Relaxed structures: Sb4Se3Te3

Sheets with different numbers of (001) layers were taken from layered Sb4Se3Te3, stacked as in the bulk. Indices refer to the conventional cell of the ordered crystal (Pm). Each sheet stands free in vacuum, and its atoms and in-plane lattice relaxed.

Sb4Se3Te3 (Pm), relaxed in PBE+D3(BJ) (VASP):
{"group": "Pm", "cell": {"a": 11.665, "b": 4.104, "c": 12.209, "beta": 90.16}, "sites": [["Sb", "1a", 0.0248, 0, 0.8564], ["Sb", "1a", 0.4716, 0, 0.3471], ["Sb", "1a", 0.6549, 0, 0.0156], ["Sb", "1a", 0.8494, 0, 0.5283], ["Sb", "1b", 0.1853, 0.5, 0.4901], ["Sb", "1b", 0.3067, 0.5, 0.9801], ["Sb", "1b", 0.5463, 0.5, 0.6478], ["Sb", "1b", 0.9556, 0.5, 0.1435], ["Se", "1a", 0.1228, 0, 0.0516], ["Se", "1a", 0.3813, 0, 0.5451], ["Se", "1b", 0.1789, 0.5, 0.7961], ["Se", "1b", 0.5456, 0.5, 0.1189], ["Se", "1b", 0.8605, 0.5, 0.9475], ["Se", "1b", 0.963, 0.5, 0.6312], ["Te", "1a", 0.0594, 0, 0.3691], ["Te", "1a", 0.4334, 0, 0.8622], ["Te", "1a", 0.7079, 0, 0.7312], ["Te", "1a", 0.7922, 0, 0.2207], ["Te", "1b", 0.3028, 0.5, 0.2778], ["Te", "1b", 0.6577, 0.5, 0.4398]]}

A sheet of Sb4Se3Te3 (Pm), 1 layer, relaxed in PBE+D3(BJ) (VASP):
20
Lattice="4.0969 0 0 0 11.3786 0 0 0 24.511" pbc="T T F"
Te 2.048 3.507 6.22
Te 0 0.441 7.267
Sb 0 5.239 7.397
Te 2.048 7.592 8.403
Sb 2.048 1.86 8.769
Sb 0 9.655 9.558
Se 0 4.176 9.773
Se 2.048 11.096 10.749
Sb 2.048 6.234 10.946
Te 0 8.084 12.056
Se 2.048 2.08 12.842
Sb 0 0.305 13.61
Te 0 5.014 13.657
Se 2.048 9.711 14.764
Sb 2.048 3.52 15.113
Sb 0 7.356 15.782
Se 0 1.459 15.967
Se 2.048 6.082 17.019
Sb 2.048 10.814 17.132
Te 0 9.056 18.263

A sheet of Sb4Se3Te3 (Pm), 2 layers, relaxed in PBE+D3(BJ) (VASP):
40
Lattice="4.0994 0 0 0 11.5314 0 0 0 36.7193" pbc="T T F"
Te 2.05 3.508 6.22
Te 0 0.455 7.252
Sb 0 5.277 7.346
Te 2.05 7.643 8.344
Sb 2.05 1.854 8.762
Sb 0 9.742 9.495
Se 0 4.239 9.728
Se 2.05 11.177 10.693
Sb 2.05 6.275 10.878
Te 0 8.143 11.971
Se 2.05 2.086 12.785
Sb 0 0.312 13.528
Te 0 5.022 13.571
Se 2.05 9.903 14.66
Sb 2.05 3.561 15.046
Sb 0 7.578 15.497
Se 0 1.441 15.912
Se 2.05 6.278 16.75
Sb 2.05 11.012 17.054
Te 0 9.114 18.012
Te 2.05 3.465 18.712
Sb 0 5.416 19.585
Te 0 0.628 19.836
Te 2.05 7.581 20.738
Sb 2.05 2.09 21.321
Sb 0 9.756 21.859
Se 0 4.352 22
Se 2.05 11.107 23.09
Sb 2.05 6.271 23.287
Te 0 8.136 24.34
Se 2.05 2.036 25.093
Sb 0 0.242 25.865
Te 0 4.991 25.915
Se 2.05 9.823 26.987
Sb 2.05 3.49 27.354
Sb 0 7.383 27.984
Se 0 1.408 28.218
Se 2.05 6.126 29.227
Sb 2.05 10.895 29.367
Te 0 9.109 30.453
